Ni2Co3Cu3Al2 (Pm)

Ni2Co3Cu3Al2 was derived from NiCu3Al (R3m; itself made from Cu by substitution) by replacing 50% of the Cu by Ag in an ordered pattern, then replacing Ag by Co.

How was it computed?
Structure relaxed by r2SCAN in the program VASP. Relaxed separately: PBEsol (VASP) and the machine-learned potential MACE-MPA-0.

Computing times, on virtual CPUs of a shared AMD EPYC server
Method | k-points | One run
r2SCAN (VASP) | 11×7×3 | 11 min on 16 CPUs
PBEsol (VASP) | 11×7×3 | 2.5 min on 12 CPUs
MACE-MPA-0 | n/a | under 1 s on 1 CPU
One run is the wall time to compute the 10-atom cell from scratch, at fixed geometry with those k-points, plus any analysis of its bands, orbitals and charges, which differs between methods.

r2SCAN tends to overstate a metal's moments. The spins were started parallel, and another order may lie lower.

Where are the atoms?
The crystal is monoclinic (Pm). Its primitive cell in JSON:
{"lattice_angstrom": [[-1.2693, 2.1985, 0.0], [-3.9684, -2.2912, -0.1047], [1.5232, 0.8794, 10.1104]], "species": ["Al", "Al", "Ni", "Ni", "Co", "Co", "Co", "Cu", "Cu", "Cu"], "fractional": [[0.0, 0.0051, 0.9984], [0.5, 0.5051, 0.9991], [0.0, 0.1888, 0.6002], [0.5, 0.6956, 0.5978], [0.5, 0.1031, 0.7983], [0.5, 0.2904, 0.405], [0.5, 0.9095, 0.2011], [0.0, 0.5992, 0.7949], [0.0, 0.7953, 0.4018], [0.0, 0.4079, 0.2034]]}

What does the calculation predict?
Method | Formation energy (eV/atom) | Spin moment per atom (μB) | Volume per atom (Å³) | Bulk modulus (GPa)
r2SCAN | 0.047 | 0.66 | 11.71 | n/a
PBEsol | 0.057 | 0.46 | 11.40 | n/a
MACE-MPA-0 | 0.036 | n/a | 11.90 | 156

It has no band gap in r2SCAN, and the states at the Fermi level are mainly Co d and Ni d. The force field EAM disagrees on the bulk modulus, giving 97 GPa.

What is known of its stability?
At 0 K, MACE-MPA-0 finds no imaginary vibration in a supercell of 80 atoms. In r2SCAN it is unstable against its elements.